Crystal record: Ga2TeSSe (Cc)

Ga2TeSSe was derived from Ga2S2Se (Cc; itself made from Ga2S3 by substitution) by replacing 50% of the S by Te in an ordered pattern.

Method
The geometry is from PBEsol (GPAW, 450 eV cutoff) under symmetry constraints. Single-point runs followed with the hybrid B3LYP (VASP). Values from the machine-learned potential MACE-MPA-0 follow a separate relaxation.

Computing times, on virtual CPUs of a shared server
Method | k-points | One run
PBEsol (GPAW) | 5×5×4 | 2.7 min on 2 CPUs
r2SCAN+D4 (VASP) | 5×5×4 | not given
B3LYP (VASP) | 3×3×2 | not given
MACE-MPA-0 | n/a | under 1 s on 1 CPU
One run is the wall time to compute the 10-atom cell from scratch, at fixed geometry with those k-points, plus any analysis of its bands, orbitals and charges, which differs between methods.

Spin-orbit coupling is left out of the properties listed below, though the crystal holds Te. The formation energy's elemental references include the S8 molecule.

Structure
data_Ga2TeSSe
_symmetry_space_group_name_H-M 'Cc'
_symmetry_Int_Tables_number 9
_cell_length_a 12.017
_cell_length_b 6.591
_cell_length_c 7.393
_cell_angle_alpha 90
_cell_angle_beta 119.61
_cell_angle_gamma 90
loop_
_atom_site_label
_atom_site_fract_x
_atom_site_fract_y
_atom_site_fract_z
Te1 0.1558 0.353 0.4846
S1 0.3299 0.0844 0
Ga1 0.2999 0.5736 0.3875
Ga2 0.4514 0.0842 0.368
Se1 0.002 0.0864 0.0109

Properties
Property | Method and value
Band gap (eV) | PBEsol gives 0.96, B3LYP gives 2.23
Formation energy (eV/atom) | PBEsol gives −0.483, MACE-MPA-0 gives −0.513
Volume per atom (Å³) | PBEsol gives 25.45, MACE-MPA-0 gives 27.45
Bulk modulus (GPa) | MACE-MPA-0 gives 30

In PBEsol the gap is direct; the valence edge is mainly Se p.

Stability
At 0 K, MACE-MPA-0 finds no imaginary vibration in a supercell of 80 atoms. Its PBEsol energy of mixing from Ga2S2Se and Ga2Te2Se in the Cc structure is +17 meV/atom.